Relaxed structures: BaCa2MgSi2O8

The amount of S in BaCa2MgSi2O8 was varied, by putting it in place of one O atom (4-fold site) in cells of 42 and 14 atoms. In each cell the atoms and the lattice relaxed.

S substituting for O (4-fold site) in BaCa2MgSi2O8 (P-3), 4.17% S, relaxed in HSE06:
42
Lattice="2.6995 -4.7997 6.8227 5.4392 -0.0423 -6.8678 2.7146 4.91 6.8928" pbc="T T T"
Mg 5.431 -0.243 -3.574
O 4.157 -1.354 -2.34
O 7.009 -0.718 -2.3
S 5.096 1.688 -2.12
O 5.517 -3.1 -0.04
O 2.744 -1.618 -0.038
O 8.14 -1.537 0.008
Ba 0.096 0.003 0.013
Ba 5.461 -0.314 0.056
Si 5.473 -3.278 1.559
Si 2.695 1.587 1.571
Si 8.13 1.585 1.555
O 6.539 -4.37 2.138
O 3.84 0.554 2.146
Ca 2.769 -1.595 2.243
O 1.281 1.062 2.23
O 6.659 1.199 2.163
O 8.543 3.052 2.188
O 5.783 -1.82 2.303
Ca 8.203 -1.637 2.267
Ca 5.39 3.235 2.336
Mg 5.433 0.117 3.45
Ca 5.129 -3.179 4.531
Ca 8.303 1.74 4.55
O 2.584 -3.07 4.636
O 4.163 -1.02 4.639
Ca 2.579 1.641 4.588
O 4.946 1.792 4.622
O 4.362 4.327 4.605
O 9.614 -0.865 4.739
O 7.063 -0.227 4.67
Si 5.415 3.237 5.247
Si 2.75 -1.553 5.274
Si 8.156 -1.187 5.4
O 5.284 -3.159 6.8
O 2.728 1.619 6.822
Ba 5.37 0.106 6.854
O 8.08 -1.144 6.984
O 6.701 1.213 9.05
O 5.652 -1.737 9.107
O 3.777 0.588 9.108
Mg 5.433 0.065 10.266

S substituting for O (4-fold site) in BaCa2MgSi2O8 (P-3), 4.17% S, relaxed in PBEsol:
42
Lattice="2.6915 -4.7824 6.7976 5.4182 -0.0335 -6.8346 2.7094 4.88 6.8575" pbc="T T T"
Mg 5.415 -0.232 -3.552
O 4.156 -1.346 -2.322
O 6.984 -0.692 -2.281
S 5.063 1.672 -2.096
O 5.508 -3.079 -0.066
O 2.736 -1.613 -0.004
O 8.111 -1.529 0.047
Ba 0.102 0.007 0.012
Ba 5.449 -0.315 0.057
Si 5.454 -3.262 1.543
Si 2.687 1.584 1.549
Si 8.104 1.578 1.535
O 6.521 -4.357 2.139
O 3.828 0.536 2.129
O 6.622 1.201 2.145
Ca 2.765 -1.59 2.249
O 1.265 1.072 2.226
O 8.534 3.047 2.172
O 5.768 -1.798 2.3
Ca 8.17 -1.631 2.287
Ca 5.371 3.22 2.342
Mg 5.416 0.105 3.428
Ca 5.111 -3.166 4.496
Ca 8.282 1.726 4.513
O 2.565 -3.071 4.618
O 4.165 -1.025 4.625
O 7.044 -0.217 4.645
Ca 2.563 1.634 4.55
O 4.921 1.767 4.599
O 4.349 4.312 4.586
O 9.6 -0.883 4.725
Si 5.401 3.213 5.236
Si 2.743 -1.551 5.269
Si 8.129 -1.187 5.393
O 5.251 -3.147 6.744
Ba 5.349 0.097 6.823
O 2.727 1.6 6.761
O 8.042 -1.127 6.985
O 6.668 1.204 9.002
O 5.651 -1.719 9.065
O 3.765 0.561 9.07
Mg 5.419 0.055 10.217

S substituting for O (4-fold site) in BaCa2MgSi2O8 (P-3), 4.17% S, relaxed in r2SCAN:
42
Lattice="2.6972 -4.7929 6.8212 5.4363 -0.0368 -6.8633 2.715 4.8968 6.8858" pbc="T T T"
Mg 5.427 -0.235 -3.568
O 4.157 -1.345 -2.335
O 7.002 -0.716 -2.299
S 5.09 1.685 -2.121
O 5.514 -3.098 -0.044
O 2.74 -1.617 -0.028
O 8.137 -1.538 0.016
Ba 0.096 0.004 0.012
Ba 5.456 -0.303 0.057
Si 8.126 1.587 1.548
Si 5.467 -3.269 1.558
Si 2.695 1.59 1.566
O 6.534 -4.359 2.145
O 3.841 0.56 2.151
O 1.283 1.061 2.232
O 6.658 1.193 2.163
O 8.537 3.054 2.185
O 5.773 -1.808 2.307
Ca 2.768 -1.591 2.256
Ca 8.197 -1.624 2.281
Ca 5.388 3.227 2.345
Mg 5.432 0.11 3.446
Ca 5.125 -3.176 4.516
Ca 8.302 1.733 4.532
O 2.582 -3.071 4.628
O 4.159 -1.018 4.633
Ca 2.581 1.635 4.569
O 4.95 1.781 4.616
O 4.359 4.312 4.6
O 9.61 -0.869 4.729
O 7.062 -0.231 4.662
Si 5.415 3.226 5.247
Si 2.747 -1.555 5.275
Si 8.154 -1.19 5.4
O 5.285 -3.153 6.792
O 2.725 1.611 6.809
Ba 5.369 0.101 6.85
O 8.081 -1.144 6.986
O 6.697 1.202 9.047
O 5.647 -1.726 9.104
O 3.779 0.59 9.104
Mg 5.431 0.06 10.258

S substituting for O (4-fold site) in BaCa2MgSi2O8 (P-3), 12.5% S, relaxed in HSE06:
14
Lattice="2.7774 -5.1062 -0.1393 -5.4858 0.0401 0.0234 0.0294 -0.1856 -6.98" pbc="T T T"
O -0.024 -3.355 -7.021
O -2.646 -1.445 -6.987
Ba 0.101 -0.531 -6.92
Si 0.061 -3.645 -5.441
O 1.175 -4.772 -4.986
O -1.421 -4.092 -4.87
Ca -2.635 -1.918 -4.776
O 0.387 -2.174 -4.67
Mg 0.071 -0.272 -3.627
Ca -0.312 -3.356 -2.298
O -1.193 -1.197 -2.288
O -3.779 -0.464 -2.302
S -3.123 -3.352 -2.239
Si -2.662 -1.401 -1.602

S substituting for O (4-fold site) in BaCa2MgSi2O8 (P-3), 12.5% S, relaxed in PBEsol:
14
Lattice="2.7663 -5.0812 -0.127 -5.4679 0.0376 0.0239 0.0301 -0.1687 -6.9301" pbc="T T T"
O -0.027 -3.317 -6.998
O -2.642 -1.415 -6.897
Ba 0.105 -0.519 -6.873
Si 0.067 -3.61 -5.409
O 1.179 -4.746 -4.94
O -1.422 -4.042 -4.818
Ca -2.627 -1.887 -4.704
O 0.405 -2.135 -4.632
Mg 0.071 -0.265 -3.608
Ca -0.317 -3.343 -2.308
O -1.186 -1.198 -2.274
O -3.777 -0.46 -2.285
S -3.125 -3.353 -2.206
Si -2.659 -1.404 -1.571

S substituting for O (4-fold site) in BaCa2MgSi2O8 (P-3), 12.5% S, relaxed in r2SCAN:
14
Lattice="2.7746 -5.1018 -0.1271 -5.4829 0.0385 0.0264 0.0333 -0.167 -6.9613" pbc="T T T"
O -0.03 -3.352 -7.007
O -2.64 -1.43 -6.951
Ba 0.112 -0.498 -6.898
Si 0.065 -3.624 -5.422
O 1.181 -4.747 -4.954
O -1.412 -4.073 -4.831
O 0.387 -2.15 -4.653
Ca -2.627 -1.886 -4.733
Mg 0.072 -0.264 -3.616
Ca -0.313 -3.355 -2.313
O -1.196 -1.197 -2.287
O -3.778 -0.469 -2.298
S -3.126 -3.351 -2.225
Si -2.661 -1.405 -1.587
